Relaxed structures: BaPd6Si4

One point defect at a time was put into BaPd6Si4: Pd vacancy (11-fold site); Si-on-Pd antisite (11-fold site). The perfect cell has 33 atoms. Its lattice was held, and the atoms relaxed.

A neutral Pd vacancy (11-fold site) in BaPd6Si4 (P-6m2), 33-atom cell, relaxed in r2SCAN:
32
Lattice="7.1079 0 4.0828 -3.554 6.1557 4.0828 -3.554 -6.1557 4.0828" pbc="T T T"
Ba -3.533 -6.123 4.076
Pd 1.364 -3.258 4.076
Si -3.47 -2.101 4.083
Si 3.53 -2.054 4.076
Ba -0.017 -0.035 4.09
Pd -3.55 0.379 4.081
Pd 3.553 0.408 4.08
Pd -2.131 2.875 4.086
Pd 2.121 2.883 4.109
Si 1.317 -4.852 6.113
Pd -3.546 -3.65 6.129
Pd 3.572 -3.649 6.122
Pd -4.929 -1.255 6.13
Pd -2.161 -1.269 6.126
Pd 2.177 -1.259 6.119
Pd 4.942 -1.259 6.119
Si -4.857 1.283 6.093
Si -2.248 1.285 6.135
Si 2.227 1.274 6.123
Si 4.896 1.277 6.124
Pd -0.009 2.501 6.122
Si -3.569 3.566 6.094
Si 3.564 3.59 6.126
Pd -1.393 4.908 6.124
Pd 1.383 4.913 6.127
Si -1.318 -4.848 6.155
Si 0.015 -2.591 6.156
Pd 2.118 2.877 8.14
Pd 1.451 -3.27 8.168
Si -3.564 -2.03 8.172
Ba -0.015 0.009 8.166
Pd -3.604 0.448 8.173

A neutral Pd vacancy (11-fold site) in BaPd6Si4 (P-6m2), 33-atom cell, relaxed in PBEsol:
32
Lattice="7.0961 0 4.0017 -3.548 6.1454 4.0017 -3.548 -6.1454 4.0017" pbc="T T T"
Ba -3.527 -6.121 3.996
Pd 1.349 -3.256 3.995
Si -3.439 -2.111 4.002
Si 3.523 -2.055 3.996
Ba -0.01 -0.031 4.007
Pd 3.548 0.413 4.007
Pd -2.132 2.866 3.996
Pd 2.128 2.874 4.029
Si 1.344 -4.86 5.999
Si -1.346 -4.849 6.021
Pd -3.539 -3.644 6.014
Pd 3.561 -3.647 5.998
Si 0.006 -2.557 6.024
Pd -2.157 -1.26 6.007
Pd 2.168 -1.262 6.005
Pd 4.934 -1.259 5.991
Pd -4.92 -1.246 6
Si 2.183 1.248 6.004
Si -4.879 1.273 5.981
Si -2.215 1.266 6.006
Si 4.926 1.253 6.002
Pd -0.013 2.496 5.997
Si -3.57 3.59 5.984
Si 3.559 3.631 6.001
Pd -1.394 4.902 6.002
Pd 1.38 4.909 6.008
Pd 1.448 -3.269 8.014
Si -3.555 -2.023 8.009
Ba -0.018 0.01 8.003
Pd 3.555 0.381 7.992
Pd -3.602 0.46 8.01
Pd 2.123 2.866 7.976

A neutral Si-on-Pd antisite (11-fold site) in BaPd6Si4 (P-6m2), 33-atom cell, relaxed in r2SCAN:
33
Lattice="7.1079 0 4.0828 -3.554 6.1557 4.0828 -3.554 -6.1557 4.0828" pbc="T T T"
Ba -3.525 -6.118 4.079
Si -1.401 -3.295 4.083
Si 3.554 -2.047 4.08
Ba -0.018 -0.043 4.087
Pd -3.539 0.402 4.071
Pd 3.552 0.415 4.067
Pd -2.138 2.872 4.098
Si -0.004 4.101 4.086
Si -1.352 -4.877 6.147
Si 1.352 -4.878 6.116
Pd 3.553 -3.647 6.095
Si 0.027 -2.571 6.144
Pd -4.943 -1.255 6.121
Pd 2.169 -1.247 6.128
Pd 4.924 -1.223 6.078
Si -4.868 1.262 6.105
Si -2.207 1.268 6.132
Si 2.21 1.287 6.111
Si 4.883 1.284 6.124
Pd -0.001 2.502 6.109
Si -3.561 3.61 6.102
Si 3.544 3.598 6.137
Pd -1.395 4.909 6.124
Pd 1.386 4.906 6.14
Pd -3.587 -3.653 6.171
Pd -2.173 -1.254 6.153
Pd -2.119 2.883 8.149
Pd -1.431 -3.28 8.154
Pd 1.437 -3.292 8.177
Si 3.552 -2.051 8.166
Ba -0.005 0.003 8.166
Pd -3.556 0.394 8.182
Pd 2.125 2.879 8.177

A neutral Si-on-Pd antisite (11-fold site) in BaPd6Si4 (P-6m2), 33-atom cell, relaxed in PBEsol:
33
Lattice="7.0961 0 4.0017 -3.548 6.1454 4.0017 -3.548 -6.1454 4.0017" pbc="T T T"
Ba -3.516 -6.108 3.995
Si -1.379 -3.301 4.002
Pd 1.405 -3.271 3.989
Ba -0.017 -0.046 4.008
Pd -3.532 0.409 3.986
Pd 3.551 0.416 3.994
Pd -2.133 2.862 4.009
Si -1.388 -4.899 6.044
Si 1.382 -4.889 5.998
Pd -3.569 -3.645 6.033
Pd 3.551 -3.641 5.988
Si 0.028 -2.52 6.042
Pd -4.937 -1.254 5.999
Pd -2.167 -1.255 6.017
Pd 2.165 -1.243 6.006
Pd 4.92 -1.232 5.972
Si -4.9 1.236 5.963
Si -2.171 1.247 6.007
Si 2.172 1.264 5.993
Si 4.918 1.257 6.002
Pd -0.002 2.496 5.988
Si 3.539 3.633 6.012
Si -3.547 3.652 5.961
Pd -1.392 4.901 6.002
Pd 1.385 4.899 6.017
Pd -1.422 -3.28 7.998
Pd 1.427 -3.291 8.019
Si -3.548 -2.043 8.005
Si 3.529 -2.038 8.003
Ba -0.016 0.009 8.003
Pd -3.56 0.419 8.016
Pd 2.13 2.871 8.009
Si -0.005 4.094 8.001
